Computed properties of V2W3C2N3 (Amm2)

This crystal was derived from Nb2W3C2N3 (Amm2; itself made from WN by substitution) by replacing Nb by V.

How was it computed?
VASP relaxed the cell in r2SCAN, with PBE PAW potentials (C, N, V_sv, W_sv), a 520 eV cutoff, Gaussian smearing of 0.1 eV. A copy was also relaxed with the machine-learned potential PET-MAD-S 1.6.

Computing times, on virtual CPUs of a shared Intel Xeon server
Method | k-points | One run
r2SCAN (VASP) | 11×12×11 | 4.4 min on 8 CPUs
LAK (VASP) | 11×12×11 | 11 min on 4 CPUs
PET-MAD-S 1.6 | n/a | under 1 s on 1 CPU
One run is the wall time to compute the 10-atom cell from scratch, at fixed geometry with those k-points, plus any analysis of its bands, orbitals and charges, which differs between methods.

The formation energy's elemental references include diamond-cubic C. The density of states is a broadened average over interpolated bands, and can be 20% or more from the value at the Fermi level itself.

Where are the atoms?
The crystal is orthorhombic (Amm2). Its primitive cell in fractional coordinates:
a, b, c = 2.856, 2.772, 12.357 Å; α, β, γ = 90°, 96.64°, 90°
C 0.4636 0 0.9273
C 0.6686 0 0.3373
N 0.8664 0 0.7328
N 0.2664 0 0.5328
N 0.0677 0 0.1354
V 0.3985 0.5 0.7971
V 0.2005 0.5 0.401
W 0.9983 0.5 0.9965
W 0.8007 0.5 0.6014
W 0.6025 0.5 0.2051

What does the calculation predict?
Property | r2SCAN | PET-MAD-S 1.6
Formation energy (eV/atom) | −0.614 | −0.578
Volume per atom (Å³) | 9.72 | 9.71
Bulk modulus (GPa) | n/a | 310
Density of states at E_F (states/eV per atom) | 0.20 | n/a

It has no band gap in r2SCAN, and the states at the Fermi level are mainly V d and W d. Local-orbital LDA in the program SIESTA disagrees on the formation energy, giving −0.936 eV/atom.

What is known of its stability?
At 0 K, PET-MAD-S 1.6 finds no imaginary vibration in a supercell of 40 atoms.